Relaxed structures: Ta2Se

In Ta2Se, one Ta atom in 16 (14-fold site) was replaced by Y, Lu or Re. All runs used one cell of 24 atoms, in which the atoms and the lattice relaxed.

Ta2Se (P4/nmm), relaxed in rev-vdW-DF2 (CP2K):
{"group": "P4/nmm", "origin": 2, "cell": {"a": 3.38, "c": 10.041}, "sites": [["Se", "2c", 0.25, 0.25, 0.3617], ["Ta", "2c", 0.25, 0.25, 0.0755], ["Ta", "2c", 0.25, 0.25, 0.7627]]}

Y substituting for Ta (14-fold site) in Ta2Se (P4/nmm), 1 in 16, relaxed in r2SCAN+D3(BJ) (our DFT code):
{"group": "I4mm", "cell": {"a": 6.758, "c": 19.977}, "sites": [["Se", "2a", 0, 0, 0.1824], ["Se", "2a", 0, 0, 0.6847], ["Se", "4b", 0, 0.5, 0.1811], ["Se", "8c", 0.2498, 0.2498, 0.3182], ["Ta", "2a", 0, 0, 0.3772], ["Ta", "2a", 0, 0, 0.5394], ["Ta", "2a", 0, 0, 0.8776], ["Ta", "4b", 0, 0.5, 0.0381], ["Ta", "4b", 0, 0.5, 0.379], ["Ta", "8c", 0.2439, 0.2439, 0.623], ["Ta", "8c", 0.2439, 0.2439, 0.46], ["Y", "2a", 0, 0, 0.0379]]}

Y substituting for Ta (14-fold site) in Ta2Se (P4/nmm), 1 in 16, relaxed in rVV10 (our DFT code):
{"group": "I4mm", "cell": {"a": 6.854, "c": 20.499}, "sites": [["Se", "2a", 0, 0, 0.1812], ["Se", "2a", 0, 0, 0.6837], ["Se", "4b", 0, 0.5, 0.1802], ["Se", "8c", 0.2495, 0.2495, 0.3191], ["Ta", "2a", 0, 0, 0.3796], ["Ta", "2a", 0, 0, 0.5385], ["Ta", "2a", 0, 0, 0.8799], ["Ta", "4b", 0, 0.5, 0.0374], ["Ta", "4b", 0, 0.5, 0.3813], ["Ta", "8c", 0.2436, 0.2436, 0.6206], ["Ta", "8c", 0.2443, 0.2443, 0.4607], ["Y", "2a", 0, 0, 0.0377]]}

Y substituting for Ta (14-fold site) in Ta2Se (P4/nmm), 1 in 16, relaxed in HSE06+D3(BJ) (our DFT code):
{"group": "I4mm", "cell": {"a": 6.692, "c": 18.73}, "sites": [["Se", "2a", 0, 0, 0.1926], ["Se", "2a", 0, 0, 0.6951], ["Se", "4b", 0, 0.5, 0.1916], ["Se", "8c", 0.2497, 0.2497, 0.8083], ["Ta", "2a", 0, 0, 0.3673], ["Ta", "2a", 0, 0, 0.5417], ["Ta", "2a", 0, 0, 0.8684], ["Ta", "4b", 0, 0.5, 0.0404], ["Ta", "4b", 0, 0.5, 0.3695], ["Ta", "8c", 0.2443, 0.2443, 0.4573], ["Ta", "8c", 0.2446, 0.2446, 0.6323], ["Y", "2a", 0, 0, 0.0404]]}

Y substituting for Ta (14-fold site) in Ta2Se (P4/nmm), 1 in 16, relaxed in rev-vdW-DF2 (CP2K):
{"group": "I4mm", "cell": {"a": 6.794, "c": 20.172}, "sites": [["Se", "2a", 0, 0, 0.1821], ["Se", "2a", 0, 0, 0.6848], ["Se", "4b", 0, 0.5, 0.1811], ["Se", "8c", 0.2496, 0.2496, 0.3182], ["Ta", "2a", 0, 0, 0.3793], ["Ta", "2a", 0, 0, 0.5388], ["Ta", "2a", 0, 0, 0.8785], ["Ta", "4b", 0, 0.5, 0.0375], ["Ta", "4b", 0, 0.5, 0.3806], ["Ta", "8c", 0.2436, 0.2436, 0.6214], ["Ta", "8c", 0.244, 0.244, 0.4606], ["Y", "2a", 0, 0, 0.0376]]}

Lu substituting for Ta (14-fold site) in Ta2Se (P4/nmm), 1 in 16, relaxed in r2SCAN+D3(BJ) (our DFT code):
{"group": "I4mm", "cell": {"a": 6.746, "c": 19.941}, "sites": [["Lu", "2a", 0, 0, 0.0377], ["Se", "2a", 0, 0, 0.181], ["Se", "2a", 0, 0, 0.6842], ["Se", "4b", 0, 0.5, 0.1814], ["Se", "8c", 0.2498, 0.2498, 0.3183], ["Ta", "2a", 0, 0, 0.3767], ["Ta", "2a", 0, 0, 0.5393], ["Ta", "2a", 0, 0, 0.8796], ["Ta", "4b", 0, 0.5, 0.0383], ["Ta", "4b", 0, 0.5, 0.379], ["Ta", "8c", 0.2446, 0.2446, 0.6225], ["Ta", "8c", 0.2448, 0.2448, 0.4603]]}

Lu substituting for Ta (14-fold site) in Ta2Se (P4/nmm), 1 in 16, relaxed in rVV10 (our DFT code):
{"group": "I4mm", "cell": {"a": 6.841, "c": 20.476}, "sites": [["Lu", "2a", 0, 0, 0.0374], ["Se", "2a", 0, 0, 0.1799], ["Se", "2a", 0, 0, 0.6832], ["Se", "4b", 0, 0.5, 0.1804], ["Se", "8c", 0.2495, 0.2495, 0.3192], ["Ta", "2a", 0, 0, 0.379], ["Ta", "2a", 0, 0, 0.5383], ["Ta", "2a", 0, 0, 0.882], ["Ta", "4b", 0, 0.5, 0.0376], ["Ta", "4b", 0, 0.5, 0.3813], ["Ta", "8c", 0.2444, 0.2444, 0.6201], ["Ta", "8c", 0.2452, 0.2452, 0.461]]}

Lu substituting for Ta (14-fold site) in Ta2Se (P4/nmm), 1 in 16, relaxed in HSE06+D3(BJ) (our DFT code):
{"group": "I4mm", "cell": {"a": 6.684, "c": 18.695}, "sites": [["Lu", "2a", 0, 0, 0.0402], ["Se", "2a", 0, 0, 0.1918], ["Se", "2a", 0, 0, 0.6951], ["Se", "4b", 0, 0.5, 0.1918], ["Se", "8c", 0.2498, 0.2498, 0.8082], ["Ta", "2a", 0, 0, 0.3671], ["Ta", "2a", 0, 0, 0.5417], ["Ta", "2a", 0, 0, 0.8695], ["Ta", "4b", 0, 0.5, 0.0406], ["Ta", "4b", 0, 0.5, 0.3694], ["Ta", "8c", 0.2449, 0.2449, 0.4576], ["Ta", "8c", 0.245, 0.245, 0.632]]}

Lu substituting for Ta (14-fold site) in Ta2Se (P4/nmm), 1 in 16, relaxed in rev-vdW-DF2 (CP2K):
{"group": "I4mm", "cell": {"a": 6.781, "c": 20.146}, "sites": [["Lu", "2a", 0, 0, 0.0375], ["Se", "2a", 0, 0, 0.1807], ["Se", "2a", 0, 0, 0.6842], ["Se", "4b", 0, 0.5, 0.1813], ["Se", "8c", 0.2496, 0.2496, 0.3183], ["Ta", "2a", 0, 0, 0.3786], ["Ta", "2a", 0, 0, 0.5386], ["Ta", "2a", 0, 0, 0.8808], ["Ta", "4b", 0, 0.5, 0.0377], ["Ta", "4b", 0, 0.5, 0.3806], ["Ta", "8c", 0.2444, 0.2444, 0.6208], ["Ta", "8c", 0.2451, 0.2451, 0.461]]}

Re substituting for Ta (14-fold site) in Ta2Se (P4/nmm), 1 in 16, relaxed in r2SCAN+D3(BJ) (our DFT code):
{"group": "I4mm", "cell": {"a": 6.704, "c": 19.858}, "sites": [["Re", "2a", 0, 0, 0.0391], ["Se", "2a", 0, 0, 0.1817], ["Se", "2a", 0, 0, 0.6784], ["Se", "4b", 0, 0.5, 0.1805], ["Se", "8c", 0.2495, 0.2495, 0.8197], ["Ta", "2a", 0, 0, 0.3781], ["Ta", "2a", 0, 0, 0.5368], ["Ta", "2a", 0, 0, 0.8833], ["Ta", "4b", 0, 0.5, 0.0387], ["Ta", "4b", 0, 0.5, 0.3804], ["Ta", "8c", 0.2457, 0.2457, 0.1188], ["Ta", "8c", 0.2485, 0.2485, 0.9623]]}

Re substituting for Ta (14-fold site) in Ta2Se (P4/nmm), 1 in 16, relaxed in rVV10 (our DFT code):
{"group": "I4mm", "cell": {"a": 6.791, "c": 20.446}, "sites": [["Re", "2a", 0, 0, 0.0375], ["Se", "2a", 0, 0, 0.1829], ["Se", "2a", 0, 0, 0.677], ["Se", "4b", 0, 0.5, 0.1796], ["Se", "8c", 0.2493, 0.2493, 0.8205], ["Ta", "2a", 0, 0, 0.3812], ["Ta", "2a", 0, 0, 0.5367], ["Ta", "2a", 0, 0, 0.8847], ["Ta", "4b", 0, 0.5, 0.0379], ["Ta", "4b", 0, 0.5, 0.3828], ["Ta", "8c", 0.2441, 0.2441, 0.1165], ["Ta", "8c", 0.2487, 0.2487, 0.9629]]}

Re substituting for Ta (14-fold site) in Ta2Se (P4/nmm), 1 in 16, relaxed in HSE06+D3(BJ) (our DFT code):
{"group": "I4mm", "cell": {"a": 6.641, "c": 18.648}, "sites": [["Re", "2a", 0, 0, 0.0411], ["Se", "2a", 0, 0, 0.1909], ["Se", "2a", 0, 0, 0.6883], ["Se", "4b", 0, 0.5, 0.1894], ["Se", "8c", 0.2496, 0.2496, 0.8103], ["Ta", "2a", 0, 0, 0.3706], ["Ta", "2a", 0, 0, 0.5396], ["Ta", "2a", 0, 0, 0.8725], ["Ta", "4b", 0, 0.5, 0.0412], ["Ta", "4b", 0, 0.5, 0.3719], ["Ta", "8c", 0.2467, 0.2467, 0.1275], ["Ta", "8c", 0.2476, 0.2476, 0.9602]]}

Re substituting for Ta (14-fold site) in Ta2Se (P4/nmm), 1 in 16, relaxed in rev-vdW-DF2 (CP2K):
{"group": "I4mm", "cell": {"a": 6.729, "c": 20.138}, "sites": [["Re", "2a", 0, 0, 0.0378], ["Se", "2a", 0, 0, 0.1829], ["Se", "2a", 0, 0, 0.6781], ["Se", "4b", 0, 0.5, 0.1803], ["Se", "8c", 0.2493, 0.2493, 0.8197], ["Ta", "2a", 0, 0, 0.3809], ["Ta", "2a", 0, 0, 0.5366], ["Ta", "2a", 0, 0, 0.884], ["Ta", "4b", 0, 0.5, 0.038], ["Ta", "4b", 0, 0.5, 0.3822], ["Ta", "8c", 0.2448, 0.2448, 0.117], ["Ta", "8c", 0.2482, 0.2482, 0.9629]]}
